Relaxed structures: CH3GeNO

Hydrostatic pressure was applied to CH3GeNO. The atoms and the lattice relaxed at each pressure.

CH3GeNO (Pnma), relaxed in HSE06+D3 (VASP):
{"group": "Pnma", "cell": {"a": 7.959, "b": 6.775, "c": 6.937}, "sites": [["C", "4c", 0.0003, 0.25, 0.8901], ["Ge", "4c", 0.2465, 0.25, 0.3032], ["H", "4c", 0.1836, 0.75, 0.5999], ["H", "8d", 0.1557, 0.062, 0.358], ["N", "4c", 0.0574, 0.75, 0.951], ["O", "4c", 0.0677, 0.25, 0.7387]]}

CH3GeNO (Pnma), relaxed in rVV10 (our DFT code):
{"group": "Pnma", "cell": {"a": 7.915, "b": 6.438, "c": 6.855}, "sites": [["C", "4c", 0.0033, 0.25, 0.8886], ["Ge", "4c", 0.2422, 0.25, 0.2993], ["H", "4c", 0.1849, 0.75, 0.5922], ["H", "8d", 0.1533, 0.0493, 0.3601], ["N", "4c", 0.0524, 0.75, 0.9476], ["O", "4c", 0.0711, 0.25, 0.7335]]}

CH3GeNO (Pnma), at 2 GPa, relaxed in HSE06+D3 (VASP):
{"group": "Pnma", "cell": {"a": 7.657, "b": 6.226, "c": 6.678}, "sites": [["C", "4c", 0.0048, 0.25, 0.8867], ["Ge", "4c", 0.2295, 0.25, 0.302], ["H", "4c", 0.1934, 0.75, 0.5931], ["H", "8d", 0.1371, 0.0458, 0.3609], ["N", "4c", 0.0664, 0.75, 0.955], ["O", "4c", 0.0864, 0.25, 0.7367]]}

CH3GeNO (Pnma), at 2 GPa, relaxed in rVV10 (our DFT code):
{"group": "Pnma", "cell": {"a": 7.67, "b": 6.086, "c": 6.64}, "sites": [["C", "4c", 0.007, 0.25, 0.8836], ["Ge", "4c", 0.2305, 0.25, 0.297], ["H", "4c", 0.1889, 0.75, 0.586], ["H", "8d", 0.1405, 0.038, 0.3609], ["N", "4c", 0.059, 0.75, 0.9521], ["O", "4c", 0.086, 0.25, 0.7291]]}

CH3GeNO (Pnma), at 2 GPa, relaxed in r2SCAN+D3(BJ) (our DFT code):
{"group": "Pnma", "cell": {"a": 7.607, "b": 6.05, "c": 6.653}, "sites": [["C", "4c", 0.0058, 0.25, 0.8874], ["Ge", "4c", 0.2252, 0.25, 0.3027], ["H", "4c", 0.197, 0.75, 0.5935], ["H", "8d", 0.1326, 0.0404, 0.363], ["N", "4c", 0.0677, 0.75, 0.9544], ["O", "4c", 0.091, 0.25, 0.7395]]}

CH3GeNO (Pnma), at 4 GPa, relaxed in HSE06+D3 (VASP):
{"group": "Pnma", "cell": {"a": 7.501, "b": 5.986, "c": 6.522}, "sites": [["C", "4c", 0.0077, 0.25, 0.8842], ["Ge", "4c", 0.2243, 0.25, 0.2985], ["H", "4c", 0.194, 0.75, 0.5865], ["H", "8d", 0.1317, 0.038, 0.3609], ["N", "4c", 0.0674, 0.75, 0.9555], ["O", "4c", 0.0938, 0.25, 0.7327]]}

CH3GeNO (Pnma), at 4 GPa, relaxed in rVV10 (our DFT code):
{"group": "Pnma", "cell": {"a": 7.536, "b": 5.864, "c": 6.539}, "sites": [["C", "4c", 0.0087, 0.25, 0.8836], ["Ge", "4c", 0.2187, 0.25, 0.2991], ["H", "4c", 0.197, 0.75, 0.5863], ["H", "8d", 0.1283, 0.0306, 0.366], ["N", "4c", 0.0666, 0.75, 0.9548], ["O", "4c", 0.0975, 0.25, 0.7328]]}

CH3GeNO (Pnma), at 4 GPa, relaxed in r2SCAN+D3(BJ) (our DFT code):
{"group": "Pnma", "cell": {"a": 7.487, "b": 5.808, "c": 6.534}, "sites": [["C", "4c", 0.0076, 0.25, 0.8869], ["Ge", "4c", 0.2143, 0.25, 0.3051], ["H", "4c", 0.2049, 0.75, 0.5932], ["H", "8d", 0.1211, 0.0324, 0.3685], ["N", "4c", 0.0747, 0.75, 0.9574], ["O", "4c", 0.1018, 0.25, 0.7425]]}

CH3GeNO (Pnma), at 6 GPa, relaxed in HSE06+D3 (VASP):
{"group": "Pnma", "cell": {"a": 7.407, "b": 5.781, "c": 6.429}, "sites": [["C", "4c", 0.0091, 0.25, 0.8841], ["Ge", "4c", 0.2161, 0.25, 0.2996], ["H", "4c", 0.1995, 0.75, 0.5857], ["H", "8d", 0.1233, 0.0312, 0.3646], ["N", "4c", 0.0724, 0.75, 0.9571], ["O", "4c", 0.1018, 0.25, 0.7349]]}

CH3GeNO (Pnma), at 6 GPa, relaxed in rVV10 (our DFT code):
{"group": "Pnma", "cell": {"a": 7.456, "b": 5.689, "c": 6.463}, "sites": [["C", "4c", 0.01, 0.25, 0.8841], ["Ge", "4c", 0.209, 0.25, 0.3025], ["H", "4c", 0.2045, 0.75, 0.5882], ["H", "8d", 0.1181, 0.0248, 0.3718], ["N", "4c", 0.0737, 0.75, 0.9577], ["O", "4c", 0.1074, 0.25, 0.738]]}

CH3GeNO (Pnma), at 6 GPa, relaxed in r2SCAN+D3(BJ) (our DFT code):
{"group": "Pnma", "cell": {"a": 7.409, "b": 5.64, "c": 6.44}, "sites": [["C", "4c", 0.0091, 0.25, 0.8864], ["Ge", "4c", 0.2077, 0.25, 0.3064], ["H", "4c", 0.2092, 0.75, 0.5925], ["H", "8d", 0.1142, 0.0267, 0.3722], ["N", "4c", 0.0789, 0.75, 0.9597], ["O", "4c", 0.1093, 0.25, 0.7443]]}
